Triclinic C7H6N4Se from first principles

This crystal was modelled from C7H6N4S (P-1) by replacing S by Se.

r2SCAN+D3(BJ): meta-GGA DFT (our DFT code), gave the structure
HSE06+D3(BJ): hybrid DFT (our DFT code), at the r2SCAN+D3(BJ) geometry

Computing times, on virtual CPUs of a shared AMD EPYC server
Method | k-points | One run
r2SCAN+D3(BJ) (our DFT code) | 6×3×2 | 75 s on 1 CPU
r2SCAN+D3(BJ) (VASP) | 6×3×2 | not given
r2SCAN+rVV10 (our DFT code) | 6×3×2 | 27 s on 2 CPUs
MVS (VASP) | 6×3×2 | not given
DD-r2SCANH (our DFT code) | 3×2×1 | 80 s on 1 CPU
HSE06+D3(BJ) (our DFT code) | 5×2×2 | 72 s on 2 CPUs
One run is the wall time to compute the 36-atom cell from scratch, at fixed geometry with those k-points, plus any analysis of its bands, orbitals and charges, which differs between methods. One run of DD-r2SCANH (our DFT code) leaves out the run for its permittivity. Semilocal runs correct the energies, forces and stresses of HSE06+D3(BJ) (our DFT code) for a coarse k-mesh, and a single run's time leaves them out.

The formation energy's elemental references include diamond-cubic C. The HSE06+D3(BJ) k-mesh is coarse, which can put its gap about 0.05 eV off.

data_C7H6N4Se
_symmetry_space_group_name_H-M 'P-1'
_symmetry_Int_Tables_number 2
_cell_length_a 3.828
_cell_length_b 8.35
_cell_length_c 12.498
_cell_angle_alpha 87.71
_cell_angle_beta 83.5
_cell_angle_gamma 81.58
loop_
_atom_site_label
_atom_site_fract_x
_atom_site_fract_y
_atom_site_fract_z
H1 0.2616 0.389 0.1924
H2 0.6731 0.4314 0.1278
H3 0.2773 0.5448 0.0926
H4 0.0358 0.6199 0.5393
H5 0.0033 0.1647 0.4713
H6 0.608 0.2814 0.4321
C1 0.1936 0.1574 0.9459
C2 0.3112 0.1357 0.8372
C3 0.4603 0.2427 0.7647
C4 0.4168 0.6039 0.245
C5 0.5319 0.1782 0.6586
C6 0.4074 0.4859 0.1602
C7 0.1773 0.722 0.5172
N1 0.0892 0.1762 0.036
N2 0.4613 0.0343 0.6373
N3 0.319 0.7089 0.4053
N4 0.286 0.5793 0.3461
Se1 0.7232 0.0514 0.2384

Method | Band gap (eV) | Formation energy (eV/atom) | Volume per atom (Å³) | Harmonic-mean hole mass (m_e)
r2SCAN+D3(BJ) | 1.96 | 0.112 | 10.90 | n/a
HSE06+D3(BJ) | 2.64 | n/a | n/a | 2.25

In r2SCAN+D3(BJ) the gap is nearly direct; the valence edge is mainly N p and C p; the conduction edge is mainly N p and C p. The hybrid DD-r2SCANH in our DFT code disagrees on the band gap, giving 3.88 eV. The machine-learned potential MACE-MPA-0+D3(BJ) has no result, as it relaxes the crystal to another structure.

At 0 K, rVV10 in our DFT code finds almost no stiffness against one strain. In r2SCAN+D3(BJ) it is unstable against its elements.